Crystal record: InAl2Sb2As (P3m1)

InAl2Sb2As was derived from InAl2P2As (P3m1; itself made from AlP by substitution) by replacing P by Sb.

The geometry is from PBEsol (VASP, 520 eV cutoff) under symmetry constraints. Single-point runs followed with G0W0@PBEsol (VASP). Values from the machine-learned potential PET-OMat-S and MS2 (GPAW) follow a separate relaxation.

Computing times, on virtual CPUs of a shared server
Method | k-points | One run
PBEsol (VASP) | 7×7×3 | not given
MS2 (GPAW) | 7×7×3 | 2.7 min on 2 CPUs
PBEsol0 (VASP) | 4×4×2 | not given
G0W0@PBEsol (VASP) | 3×3×1 | not given
PET-OMat-S | n/a | under 1 s on 1 CPU
One run is the wall time to compute the 6-atom cell from scratch, at fixed geometry with those k-points, plus any analysis of its bands, orbitals and charges, which differs between methods.

The G0W0@PBEsol gap is rough, as its k-mesh is coarse.

The crystal is trigonal (P3m1). Its primitive cell in POSCAR format:
InAl2Sb2As
1.0
4.3458 0 0
-2.1729 3.7636 0
0 0 10.6005
Al Sb As In
2 2 1 1
Direct
0.6667 0.3333 0.3255
0.3333 0.6667 0.6621
0.3333 0.6667 0.4102
0 0 0.7462
0.6667 0.3333 0.0939
0 0 0.0122

In has 3 As at 2.65 and 1 Sb at 2.82 Å.

At 0 K, PET-OMat-S finds no imaginary vibration in a supercell of 24 atoms.

Property | PBEsol | G0W0@PBEsol | PET-OMat-S | MS2
Band gap (eV) | 0.22 | 0.77 | n/a | 0.70
Formation energy (eV/atom) | −0.155 | n/a | −0.194 | −0.254
Volume per atom (Å³) | 28.90 | n/a | 29.96 | 28.81
Bulk modulus (GPa) | n/a | n/a | 49 | n/a

The PBEsol gap is so narrow that the bands may be crossed or inverted. The hybrid PBEsol0 in the program VASP disagrees on the band gap, giving 1.59 eV. G0W0@LDA in the program ABINIT has no result, as it failed a test of convergence.